Tetragonal Zr2IrPt3Si4 from first principles

Zr2IrPt3Si4 was modelled from Zr2IrNi3Si4 (P-4m2) by replacing Ni by Pt.

We optimised the atoms and lattice with plane-wave r2SCAN in VASP, keeping the symmetry. For comparison we relaxed it with the machine-learned potential PET-OMat-S.

Computing times, on virtual CPUs of a shared Intel Xeon server
Method | k-points | One run
r2SCAN (VASP) | 8×8×4 | not given
r2SCAN (GPAW) | 8×8×4 | 5.6 min on 8 CPUs
r2SCAN+rVV10 (VASP) | 8×8×4 | not given
HSE06 (VASP) | 8×8×4 | not given
HSE03 (VASP) | 8×8×4 | not given
PET-OMat-S | n/a | under 1 s on 1 CPU
One run is the wall time to compute the 10-atom cell from scratch, at fixed geometry with those k-points, plus any analysis of its bands, orbitals and charges, which differs between methods. HSE06 (VASP) takes its exact exchange from every second k-point along each axis. HSE03 (VASP) takes its exact exchange from every second k-point along each axis.

The density of states is a broadened average over interpolated bands, and can be 20% or more from the value at the Fermi level itself.

Formation energy (eV/atom): r2SCAN gives −1.018, PET-OMat-S gives −0.932
Volume per atom (Å³): r2SCAN gives 16.00, PET-OMat-S gives 16.18
Bulk modulus (GPa): PET-OMat-S gives 188
Density of states at E_F (states/eV per atom): r2SCAN gives 0.16

It has no band gap in r2SCAN. It has none in HSE06 or HSE03 either.

At 0 K, PET-OMat-S finds no imaginary vibration in a supercell of 40 atoms.

The crystal is tetragonal (P-4m2). Its primitive cell in fractional coordinates:
a, b, c = 3.88, 3.88, 10.624 Å; α, β, γ = 90°, 90°, 90°
Si 0.5 0.5 0.5
Si 0 0 0.5
Si 0 0.5 0.8592
Si 0.5 0 0.1408
Pt 0 0 0
Pt 0 0.5 0.6383
Pt 0.5 0 0.3617
Zr 0 0.5 0.2229
Zr 0.5 0 0.7771
Ir 0.5 0.5 0